Computed properties of CaMg2Ag2 (I4/mmm)

This crystal was modelled from CaMg2Au2 (I4/mmm) by replacing Au by Ag.

How was it computed?
Our DFT code relaxed the cell in r2SCAN, with our DFT code's soft PAW datasets, plane waves to 500 eV, Gaussian smearing of 0.1 eV. A copy was also relaxed with the hybrid HSE06 (our DFT code) and PBEsol (our DFT code).

Computing times, on virtual CPUs of a shared Intel Xeon server
Method | k-points | One run
r2SCAN (our DFT code) | 9×9×9 | 88 s on 1 CPU
PBEsol (our DFT code) | 9×9×9 | 70 s on 1 CPU
MS0 (VASP) | 9×9×9 | not given
HSE06 (our DFT code) | 7×7×7 | 2.2 min on 4 CPUs
One run is the wall time to compute the 5-atom cell from scratch, at fixed geometry with those k-points, plus any analysis of its bands, orbitals and charges, which differs between methods.

HSE06 tends to make a metal's bands too wide and its moments too large, so a GGA is often nearer to measurement. The density of states is a broadened average over interpolated bands, and can be 20% or more from the value at the Fermi level itself.

Where are the atoms?
data_CaMg2Ag2
_symmetry_space_group_name_H-M 'I4/mmm'
_symmetry_Int_Tables_number 139
_cell_length_a 4.303
_cell_length_b 4.303
_cell_length_c 12.562
_cell_angle_alpha 90
_cell_angle_beta 90
_cell_angle_gamma 90
loop_
_atom_site_label
_atom_site_fract_x
_atom_site_fract_y
_atom_site_fract_z
Mg1 0 0.5 0.25
Ca1 0 0 0
Ag1 0 0 0.3922

What does the calculation predict?
Formation energy (eV/atom): r2SCAN gives −0.200, HSE06 gives −0.193, PBEsol gives −0.214
Volume per atom (Å³): r2SCAN gives 23.26, HSE06 gives 23.88, PBEsol gives 22.76
Bulk modulus (GPa): HSE06 gives 43, PBEsol gives 48
Density of states at E_F (states/eV per atom): r2SCAN gives 0.47, HSE06 gives 0.41, PBEsol gives 0.49
Shear modulus (GPa): PBEsol gives 13
Highest phonon at Γ (cm⁻¹): r2SCAN gives 276, HSE06 gives 266, PBEsol gives 279

It has no band gap in r2SCAN. It has none in HSE06 either. r2SCAN+D4 in our DFT code has no result, as its dispersion term jumps near this geometry.

What is known of its stability?
At 0 K, r2SCAN finds no imaginary vibration at the zone centre.